Relaxed structures: Ni3Ga

The outermost plane of Ga on both faces of a (111) film of Ni3Ga was replaced by Al, Si or Ge. The film has 16 atoms in its cell. They relaxed, at the in-plane lattice that an earlier step gave it.

A (111) film of Ni3Ga, about 8 Å thick, spin-polarized, relaxed in PBEsol (VASP):
16
Lattice="4.9908 0 0 -2.4954 4.3221 0 0 0 19.1124" pbc="T T F"
Ga 2.495 1.441 6.409
Ni 0 1.435 6.569
Ni -1.253 3.605 6.569
Ni 1.253 3.605 6.569
Ni 1.26 0.727 8.539
Ni 3.731 0.727 8.539
Ni 2.495 2.868 8.539
Ga 0 2.881 8.569
Ga 0 0 10.544
Ni 2.495 0.014 10.573
Ni 1.26 2.154 10.573
Ni 3.731 2.154 10.573
Ni 0 1.447 12.543
Ni -1.242 3.599 12.543
Ni 1.242 3.599 12.543
Ga 2.495 1.441 12.703

A (111) film of Ni3Ga, about 8 Å thick, with Al for the outermost Ga, spin-polarized, relaxed in PBEsol (VASP):
16
Lattice="4.9908 0 0 -2.4954 4.3221 0 0 0 19.2928" pbc="T T F"
Al 2.495 1.441 6.536
Ni 0 1.434 6.656
Ni -1.253 3.605 6.656
Ni 1.253 3.605 6.656
Ni 1.26 0.728 8.627
Ni 3.731 0.728 8.627
Ni 2.495 2.867 8.627
Ga 0 2.881 8.652
Ga 0 0 10.64
Ni 2.495 0.014 10.666
Ni 1.26 2.154 10.666
Ni 3.731 2.154 10.666
Ni 0 1.447 12.637
Ni -1.242 3.599 12.637
Ni 1.242 3.599 12.637
Al 2.495 1.441 12.757

A (111) film of Ni3Ga, about 8 Å thick, with Si for the outermost Ga, spin-polarized, relaxed in PBEsol (VASP):
16
Lattice="4.9908 0 0 -2.4954 4.3221 0 0 0 19.2928" pbc="T T F"
Ni 0 1.437 6.639
Ni -1.251 3.604 6.639
Ni 1.251 3.604 6.639
Si 2.495 1.441 6.704
Ni 1.256 0.725 8.621
Ni 3.735 0.725 8.621
Ni 2.495 2.872 8.621
Ga 0 2.881 8.653
Ga 0 0 10.64
Ni 2.495 0.009 10.672
Ni 1.256 2.156 10.672
Ni 3.735 2.156 10.672
Si 2.495 1.441 12.589
Ni 0 1.445 12.654
Ni -1.244 3.6 12.654
Ni 1.244 3.6 12.654

A (111) film of Ni3Ga, about 8 Å thick, with Ge for the outermost Ga, spin-polarized, relaxed in PBEsol (VASP):
16
Lattice="4.9908 0 0 -2.4954 4.3221 0 0 0 19.2928" pbc="T T F"
Ni 0 1.437 6.638
Ge 2.495 1.441 6.559
Ni -1.251 3.603 6.638
Ni 1.251 3.603 6.638
Ni 1.254 0.724 8.627
Ni 3.737 0.724 8.627
Ni 2.495 2.875 8.627
Ga 0 2.881 8.653
Ga 0 0 10.64
Ni 2.495 0.007 10.666
Ni 1.254 2.158 10.666
Ni 3.737 2.158 10.666
Ni 0 1.444 12.655
Ge 2.495 1.441 12.733
Ni -1.245 3.6 12.655
Ni 1.245 3.6 12.655
